Relaxed structures: RuIrCuAl3

In RuIrCuAl3, every Ru atom was replaced by Mo, Ag or W. Each began in the structure of RuIrCuAl3, and the atoms and the lattice relaxed within its symmetry.

RuIrCuAl3 (P2/m), relaxed in r2SCAN:
{"group": "P2/m", "cell": {"a": 5.069, "b": 4.083, "c": 5.107, "beta": 112.98}, "sites": [["Al", "1d", 0.5, 0, 0], ["Al", "2n", 0.2092, 0.5, 0.2831], ["Cu", "1c", 0, 0, 0.5], ["Ir", "1g", 0.5, 0, 0.5], ["Ru", "1a", 0, 0, 0]]}

MoIrCuAl3 (P2/m), relaxed in r2SCAN:
{"group": "P2/m", "cell": {"a": 5.233, "b": 4.283, "c": 5.259, "beta": 119.43}, "sites": [["Al", "1c", 0, 0, 0.5], ["Al", "2n", 0.324, 0.5, 0.1832], ["Cu", "1d", 0.5, 0, 0], ["Ir", "1g", 0.5, 0, 0.5], ["Mo", "1a", 0, 0, 0]]}

AgIrCuAl3 (P2/m), relaxed in r2SCAN:
{"group": "P2/m", "cell": {"a": 5.06, "b": 4.223, "c": 5.35, "beta": 116.97}, "sites": [["Ag", "1a", 0, 0, 0], ["Al", "1c", 0, 0, 0.5], ["Al", "2n", 0.413, 0.5, 0.217], ["Cu", "1d", 0.5, 0, 0], ["Ir", "1g", 0.5, 0, 0.5]]}

WIrCuAl3 (P2/m), relaxed in r2SCAN:
{"group": "P2/m", "cell": {"a": 5.233, "b": 4.32, "c": 5.244, "beta": 119.47}, "sites": [["Al", "1g", 0.5, 0, 0.5], ["Al", "2n", 0.1452, 0.5, 0.8199], ["Cu", "1d", 0.5, 0, 0], ["Ir", "1c", 0, 0, 0.5], ["W", "1a", 0, 0, 0]]}

AgIrCuAl3 (P2/m), held on the lattice of RuIrCuAl3, relaxed in PBEsol:
{"group": "P2/m", "cell": {"a": 5.054, "b": 4.074, "c": 5.096, "beta": 113.11}, "sites": [["Ag", "1a", 0, 0, 0], ["Al", "1d", 0.5, 0, 0], ["Al", "2n", 0.199, 0.5, 0.3679], ["Cu", "1c", 0, 0, 0.5], ["Ir", "1g", 0.5, 0, 0.5]]}

AgIrCuAl3 (P2/m), held on the lattice of RuIrCuAl3, relaxed in r2SCAN:
{"group": "P2/m", "cell": {"a": 5.069, "b": 4.083, "c": 5.107, "beta": 112.98}, "sites": [["Ag", "1a", 0, 0, 0], ["Al", "1d", 0.5, 0, 0], ["Al", "2n", 0.2015, 0.5, 0.3721], ["Cu", "1c", 0, 0, 0.5], ["Ir", "1g", 0.5, 0, 0.5]]}
